Relaxed structures: Bi2O3

In Bi2O3, every Bi atom was replaced by Sc, Y, In or Sb. Each began in the structure of Bi2O3, and the atoms and the lattice relaxed within its symmetry.

Bi2O3 (P-421c), relaxed in PBE (CP2K):
{"group": "P-42_1c", "cell": {"a": 8.175, "c": 5.783}, "sites": [["Bi", "8e", 0.0356, 0.2665, 0.7584], ["O", "4d", 0, 0.5, 0.4367], ["O", "8e", 0.1687, 0.2131, 0.077]]}

Sc2O3 (P-421c), relaxed in PBEsol (VASP):
{"group": "P-42_1c", "cell": {"a": 7.173, "c": 5.509}, "sites": [["O", "4d", 0, 0.5, 0.084], ["O", "8e", 0.1685, 0.1842, 0.1701], ["Sc", "8e", 0.0642, 0.291, 0.8548]]}

Sc2O3 (P-421c), relaxed in PBE (CP2K):
{"group": "P-42_1c", "cell": {"a": 7.246, "c": 5.566}, "sites": [["O", "4d", 0, 0.5, 0.0832], ["O", "8e", 0.1701, 0.1849, 0.1676], ["Sc", "8e", 0.0633, 0.2914, 0.8557]]}

Y2O3 (P-421c), relaxed in PBEsol (VASP):
{"group": "P-42_1c", "cell": {"a": 7.73, "c": 5.872}, "sites": [["O", "4d", 0, 0.5, 0.0774], ["O", "8e", 0.1643, 0.1895, 0.1664], ["Y", "8e", 0.0591, 0.2884, 0.8459]]}

Y2O3 (P-421c), relaxed in PBE (CP2K):
{"group": "P-42_1c", "cell": {"a": 7.81, "c": 5.945}, "sites": [["O", "4d", 0, 0.5, 0.0758], ["O", "8e", 0.1652, 0.1896, 0.1647], ["Y", "8e", 0.0588, 0.2885, 0.8464]]}

In2O3 (P-421c), relaxed in PBEsol (VASP):
{"group": "P-42_1c", "cell": {"a": 7.321, "c": 5.723}, "sites": [["In", "8e", 0.0679, 0.2881, 0.8457], ["O", "4d", 0, 0.5, 0.0863], ["O", "8e", 0.1549, 0.18, 0.1768]]}

In2O3 (P-421c), relaxed in PBE (CP2K):
{"group": "P-42_1c", "cell": {"a": 7.473, "c": 5.806}, "sites": [["In", "8e", 0.0651, 0.2884, 0.8456], ["O", "4d", 0, 0.5, 0.0862], ["O", "8e", 0.157, 0.1825, 0.1744]]}

Sb2O3 (P-421c), relaxed in PBE (CP2K):
{"group": "P-42_1c", "cell": {"a": 7.914, "c": 5.553}, "sites": [["O", "4d", 0, 0.5, 0.3925], ["O", "8e", 0.1672, 0.2221, 0.0573], ["Sb", "8e", 0.0448, 0.2661, 0.7357]]}

Y2O3 (P-421c), held on the lattice of Bi2O3, relaxed in PBEsol (VASP):
{"group": "P-42_1c", "cell": {"a": 7.77, "c": 5.55}, "sites": [["O", "4d", 0, 0.5, 0.0656], ["O", "8e", 0.1508, 0.1897, 0.1795], ["Y", "8e", 0.0525, 0.2832, 0.8328]]}

Y2O3 (P-421c), held on the lattice of Bi2O3, relaxed in PBE (CP2K):
{"group": "P-42_1c", "cell": {"a": 8.173, "c": 5.779}, "sites": [["O", "4d", 0, 0.5, 0.0751], ["O", "8e", 0.1731, 0.1983, 0.1543], ["Y", "8e", 0.0466, 0.2907, 0.8451]]}
